Relaxed structures: HgZnSSe

In HgZnSSe, a fraction x of the Zn atoms was replaced by Mn. Every composition used one cell of 8 atoms with 2 of these sites, and the atoms and the lattice relaxed.

Hg2MnZnS2Se2 (Cm), spin-polarized, not the ground state, relaxed in PBEsol:
{"group": "Cm", "cell": {"a": 15.033, "b": 4.088, "c": 7.058, "beta": 117.5}, "sites": [["Hg", "2a", 0.0082, 0.5, 0.1976], ["Hg", "2a", 0.2428, 0.5, 0.0822], ["Mn", "2a", 0.2544, 0, 0.5704], ["S", "2a", 0.0756, 0, 0.4352], ["S", "2a", 0.3155, 0.5, 0.4883], ["Se", "2a", 0.0474, 0.5, 0.8655], ["Se", "2a", 0.3135, 0, 0.9621], ["Zn", "2a", 0.4925, 0.5, 0.6486]]}

Hg2MnZnS2Se2 (Cm), spin-polarized, not the ground state, relaxed in r2SCAN:
{"group": "Cm", "cell": {"a": 15.184, "b": 4.127, "c": 7.14, "beta": 117.32}, "sites": [["Hg", "2a", 0.0072, 0.5, 0.1956], ["Hg", "2a", 0.2415, 0.5, 0.0814], ["Mn", "2a", 0.2554, 0, 0.5732], ["S", "2a", 0.0743, 0, 0.4328], ["S", "2a", 0.3172, 0.5, 0.4874], ["Se", "2a", 0.0473, 0.5, 0.8644], ["Se", "2a", 0.3136, 0, 0.9665], ["Zn", "2a", 0.4935, 0.5, 0.6486]]}

HgMnSSe (Cm), spin-polarized, not the ground state, relaxed in PBEsol:
{"group": "Cm", "cell": {"a": 15.159, "b": 4.133, "c": 7.078, "beta": 117.49}, "sites": [["Hg", "2a", 0.2565, 0, 0.5969], ["Hg", "2a", 0.4915, 0, 0.1785], ["Mn", "2a", 0.0086, 0, 0.6581], ["Mn", "2a", 0.2451, 0.5, 0.0638], ["S", "2a", 0.1874, 0, 0.8654], ["S", "2a", 0.4233, 0.5, 0.277], ["Se", "2a", 0.1863, 0.5, 0.3403], ["Se", "2a", 0.4514, 0, 0.7701]]}
